Computed properties of Cs3RhO4 (I4/mmm)

Cs3RhO4 was derived from Cs3IrO4 (I4/mmm) by replacing Ir by Rh.

Method
HSE06: hybrid DFT (VASP), gave the structure
r2SCAN: meta-GGA DFT (VASP), relaxed for itself
SevenNet-0: machine-learned potential, relaxed for itself
mBEEF: meta-GGA DFT (VASP), at the HSE06 geometry

Computing times, on virtual CPUs of a shared Intel Xeon server
Method | k-points | One run
HSE06 (VASP) | 3×3×3 | not given
r2SCAN (VASP) | 8×8×8 | not given
mBEEF (VASP) | 8×8×8 | not given
r2SCAN+rVV10 (VASP) | 8×8×8 | not given
HSEsol (VASP) | 4×4×4 | not given
SevenNet-0 | n/a | under 1 s on 1 CPU
PBEsol+DMFT (w2dynamics) | 6×6×6 | 12 min on 8 CPUs
One run is the wall time to compute the 8-atom cell from scratch, at fixed geometry with those k-points, plus any analysis of its bands, orbitals and charges, which differs between methods. Semilocal runs correct the energies, forces and stresses of HSE06 (VASP) for a coarse k-mesh, and a single run's time leaves them out. DMFT's k-points and times are for primitive cells, which can have fewer atoms, and one run covers its bands and all the iterations of its loop.

mBEEF is a meta-GGA that was fitted to molecules, solids and adsorption together. mBEEF typically makes a semiconductor's gap 0.5 eV too narrow. The HSE06 k-mesh is coarse, which can put its gap about 0.05 eV off. Bulk Cs3RhO4 was computed with parallel spins. At its relaxed geometry under PBEsol, one antiparallel start ends within 15 meV per magnetic atom, so the true order is left open.

Structure
The crystal is tetragonal, I4/mmm (No. 139), with a = 6.816 Å, c = 7.927 Å. Its sites are O 8h (0.309, 0.309, 0); Cs 2a (0, 0, 0), 4d (0, 1/2, 1/4); Rh 2b (0, 0, 1/2).

Properties
Band gap (eV): HSE06 gives 1.36, r2SCAN gives 0.22, mBEEF gives 0.30
Formation energy (eV/atom): HSE06 gives −1.020, r2SCAN gives −1.241
Spin moment per atom (μB): HSE06 gives 0.25, r2SCAN gives 0.25, mBEEF gives 0.25
Volume per atom (Å³): HSE06 gives 23.02, r2SCAN gives 22.66, SevenNet-0 gives 24.26
Bulk modulus (GPa): SevenNet-0 gives 25

In HSE06 the valence edge is mainly O p. Dynamical mean-field theory (PBEsol+DMFT in w2dynamics; U = 4.5 eV and J = 0.67 eV on Rh d; a static U of 8 eV on O p) describes the paramagnet at 600 K. Such results depend on U and J, and some true Mott insulators stay metals. The paramagnet is a metal whose quasiparticles are damped, so its mass enhancement is rough. It has a mass enhancement of 1.4 and no large unscreened d moment.

Stability
At 0 K, SevenNet-0 finds it unstable, with imaginary vibration at the zone centre (down to 38i cm⁻¹).